Triclinic Pd2Pt13 from first principles

This crystal was derived from Pd2Cu13 (P-1) by replacing Cu by Pt.

Structure relaxed by r2SCAN in our DFT code. Also run on that structure: the hybrid HSE06 (our DFT code). Relaxed separately: the machine-learned potential PET-OMat-S.

Computing times, on virtual CPUs of a shared AMD EPYC server
Method | k-points | One run
r2SCAN (our DFT code) | 6×6×6 | 3.3 min on 2 CPUs
r2SCAN (VASP) | 6×6×6 | not given
r2SCAN+SOC (our DFT code) | 6×6×6 | 3.1 min on 8 CPUs
HSE06 (our DFT code) | 6×6×6 | 2.1 min on 16 CPUs
PET-OMat-S | n/a | under 1 s on 1 CPU
One run is the wall time to compute the 15-atom cell from scratch, at fixed geometry with those k-points, plus any analysis of its bands, orbitals and charges, which differs between methods.

HSE06 tends to make a metal's bands too wide and its moments too large, so a GGA is often nearer to measurement. The density of states is a broadened average over interpolated bands, and can be 20% or more from the value at the Fermi level itself.

data_Pd2Pt13
_symmetry_space_group_name_H-M 'P-1'
_symmetry_Int_Tables_number 2
_cell_length_a 6.222
_cell_length_b 6.223
_cell_length_c 6.809
_cell_angle_alpha 68.61
_cell_angle_beta 68.59
_cell_angle_gamma 84.25
loop_
_atom_site_label
_atom_site_fract_x
_atom_site_fract_y
_atom_site_fract_z
Pt1 0 0 0
Pt2 0.0684 0.7341 0.3994
Pt3 0.1977 0.2004 0.2015
Pt4 0.7326 0.0662 0.3975
Pt5 0.3339 0.667 0.002
Pt6 0.4003 0.4015 0.3979
Pt7 0.4649 0.1338 0.7993
Pd1 0.1337 0.4681 0.7995

Method | Formation energy (eV/atom) | Volume per atom (Å³) | Bulk modulus (GPa) | Density of states within 0.4 eV of E_F (states/eV per atom)
r2SCAN | −0.015 | 15.23 | n/a | 1.49
HSE06 | n/a | n/a | n/a | 1.22
PET-OMat-S | −0.018 | 15.56 | 237 | n/a

It has no band gap in r2SCAN, and the states at the Fermi level are mainly Pt d. It has none in HSE06 either. The tight-binding model GFN1-xTB has no result, as it relaxes the crystal to another structure.

At 0 K, PET-OMat-S finds no imaginary vibration at the zone centre.